Crystal record: Sc6CuAuAl4 (I4/mmm)

This crystal was built from Sc3CuAl2 (P4/mmm) by replacing 50% of the Cu by Au in an ordered pattern.

We optimised the atoms and lattice with plane-wave r2SCAN in our DFT code, keeping the symmetry. For comparison we relaxed it with the hybrid HSE06 (our DFT code), PBEsol (our DFT code) and r2SCAN-L (VASP).

Computing times, on virtual CPUs of a shared AMD EPYC server
Method | k-points | One run
r2SCAN (our DFT code) | 7×7×7 | 55 s on 1 CPU
PBEsol (our DFT code) | 7×7×7 | 52 s on 1 CPU
r2SCAN-L (VASP) | 7×7×7 | not given
r2SCAN+SOC (our DFT code) | 7×7×7 | 83 s on 2 CPUs
HSE06 (our DFT code) | 7×7×7 | 59 s on 12 CPUs
HSE12s (our DFT code) | 7×7×7 | 41 s on 12 CPUs
One run is the wall time to compute the 12-atom cell from scratch, at fixed geometry with those k-points, plus any analysis of its bands, orbitals and charges, which differs between methods.

HSE06 tends to make a metal's bands too wide and its moments too large, so a GGA is often nearer to measurement. r2SCAN-L is an orbital-free form of r2SCAN, which takes the density's Laplacian in place of the kinetic energy density. The density of states is a broadened average over interpolated bands, and can be 20% or more from the value at the Fermi level itself.

data_Sc6CuAuAl4
_symmetry_space_group_name_H-M 'I4/mmm'
_symmetry_Int_Tables_number 139
_cell_length_a 4.773
_cell_length_b 4.773
_cell_length_c 19.969
_cell_angle_alpha 90
_cell_angle_beta 90
_cell_angle_gamma 90
loop_
_atom_site_label
_atom_site_fract_x
_atom_site_fract_y
_atom_site_fract_z
Al1 0 0 0.3333
Al2 0 0 0.1652
Sc1 0 0.5 0.25
Sc2 0 0.5 0.0799
Au1 0 0 0.5
Cu1 0 0 0

Property | r2SCAN | HSE06 | PBEsol | r2SCAN-L
Formation energy (eV/atom) | −0.517 | −0.527 | −0.488 | −0.479
Volume per atom (Å³) | 18.95 | 19.04 | 18.51 | 18.82
Bulk modulus (GPa) | 88 | 87 | 89 | n/a
Density of states within 0.4 eV of E_F (states/eV per atom) | 0.62 | 0.42 | 0.71 | 0.69
Shear modulus (GPa) | 43 | 50 | 42 | n/a
Debye temperature from elasticity (K) | 379 | 405 | 371 | n/a

It has no band gap in r2SCAN, and the states at the Fermi level are mainly Sc d. It has none in HSE06 or HSE12s either. The machine-learned potential PET-OMat-S has no result, as it relaxes the crystal to another structure.

At 0 K, PBEsol finds it unstable, with imaginary vibration at the zone centre (down to 26i cm⁻¹).